Crystal record: LaNi2BiC (Cmcm)

LaNi2BiC was modelled from LaNi2AsN (Cmcm) by replacing As by P, then replacing N by C, then replacing P by Bi.

We optimised the atoms and lattice with plane-wave r2SCAN in our DFT code, keeping the symmetry. For comparison we relaxed it with the hybrid HSE06 (our DFT code), PBEsol (our DFT code) and the machine-learned potential MACE-MPA-0.

Computing times, on virtual CPUs of a shared AMD EPYC server
Method | k-points | One run
r2SCAN (our DFT code) | 10×10×5 | 1.8 min on 1 CPU
PBEsol (our DFT code) | 10×10×5 | 66 s on 1 CPU
rSCAN (VASP) | 10×10×5 | not given
HSE06 (our DFT code) | 10×10×5 | 55 s on 16 CPUs
MACE-MPA-0 | n/a | under 1 s on 1 CPU
PBEsol+DMFT (w2dynamics) | 10×10×6 | not given
One run is the wall time to compute the 10-atom cell from scratch, at fixed geometry with those k-points, plus any analysis of its bands, orbitals and charges, which differs between methods. DMFT's k-points and times are for primitive cells, which can have fewer atoms, and one run covers its bands and all the iterations of its loop.

The properties listed below are for a state with no moment on Ni. The formation energy's elemental references include diamond-cubic C. HSE06 tends to make a metal's bands too wide and its moments too large, so a GGA is often nearer to measurement. The density of states is a broadened average over interpolated bands, and can be 20% or more from the value at the Fermi level itself.

Orthorhombic, Cmcm (No. 63), with a = 4.126 Å, b = 12.579 Å, c = 6.957 Å
C 4a (0, 0, 0)
Ni 8f (0, 0.1332, 0.571)
Bi 4c (0, 0.2697, 1/4)
La 4c (0, 0.5510, 1/4)

At 0 K, r2SCAN finds no imaginary vibration at the zone centre, though MACE-MPA-0 finds it unstable, with imaginary vibration in a supercell of 80 atoms (down to 40i cm⁻¹).

Property | r2SCAN | HSE06 | PBEsol | MACE-MPA-0
Formation energy (eV/atom) | −0.255 | −0.198 | −0.212 | −0.215
Volume per atom (Å³) | 18.05 | 17.85 | 17.47 | 18.46
Bulk modulus (GPa) | n/a | n/a | 98 | 73
Density of states at E_F (states/eV per atom) | 0.69 | 0.49 | 0.72 | n/a
Shear modulus (GPa) | n/a | n/a | 42 | 28
Debye temperature from elasticity (K) | n/a | n/a | 276 | 227
Highest phonon at Γ (cm⁻¹) | 931 | n/a | 927 | 803

It has no band gap in r2SCAN. It has none in HSE06 either. VdW-DF2 in the program VASP disagrees on the volume per atom, giving 20.35 Å³. Dynamical mean-field theory (PBEsol+DMFT in w2dynamics; U = 8.5 eV and J = 0.93 eV on Ni d; no 4f states) describes the paramagnet at 600 K. Such results depend on U and J. The paramagnet is a Fermi liquid. It has a mass enhancement of 1.2 and no large unscreened d moment.